Crystal record: Mn2CrPd6 (Fmmm)

This crystal was modelled from Mn2FePd6 (Fmmm) by replacing Fe by Cr.

How was it computed?
We optimised the atoms and lattice with plane-wave PBEsol in VASP, keeping the symmetry.

Computing times, on virtual CPUs of a shared Intel Xeon server
Method | k-points | One run
PBEsol (VASP) | 9×9×9 | not given
PBEsol+DMFT (w2dynamics) | 10×10×10 | 21 min on 16 CPUs
One run is the wall time to compute the 9-atom cell from scratch, at fixed geometry with those k-points, plus any analysis of its bands, orbitals and charges, which differs between methods. DMFT's k-points and times are for primitive cells, which can have fewer atoms, and one run covers its bands and all the iterations of its loop.

The formation energy's elemental references include antiferromagnetic fcc Mn. The density of states is a broadened average over interpolated bands, and can be 20% or more from the value at the Fermi level itself. The spins were started parallel, and another order may lie lower.

Where are the atoms?
data_Mn2CrPd6
_symmetry_space_group_name_H-M 'Fmmm'
_symmetry_Int_Tables_number 69
_cell_length_a 3.98
_cell_length_b 10.854
_cell_length_c 11.902
_cell_angle_alpha 90
_cell_angle_beta 90
_cell_angle_gamma 90
loop_
_atom_site_label
_atom_site_fract_x
_atom_site_fract_y
_atom_site_fract_z
Mn1 0 0 0.3326
Cr1 0 0 0
Pd1 0 0.3423 0
Pd2 0 0.1589 0.1657

What does the calculation predict?
Method | Formation energy (eV/atom) | Spin moment per atom (μB) | Volume per atom (Å³) | Density of states at E_F (states/eV per atom)
PBEsol | −0.043 | 1.30 | 14.28 | 0.93

It has no band gap in PBEsol, and the states at the Fermi level are mainly Pd d and Cr d. The machine-learned potential SevenNet-0 has no result, as it relaxes the crystal to another structure. Dynamical mean-field theory (PBEsol+DMFT in w2dynamics; U = 4.5 eV and J = 0.7 eV on Cr d; U = 6 eV and J = 0.76 eV on Mn d; U = 5.1 eV and J = 0.7 eV on Pd d) describes the paramagnet at 600 K. Such results depend on U and J. The paramagnet is a bad metal, in which d electrons of Mn and Cr scatter too strongly to form quasiparticles, so it has no mass enhancement. It has unscreened d moments of up to 4.1 μB.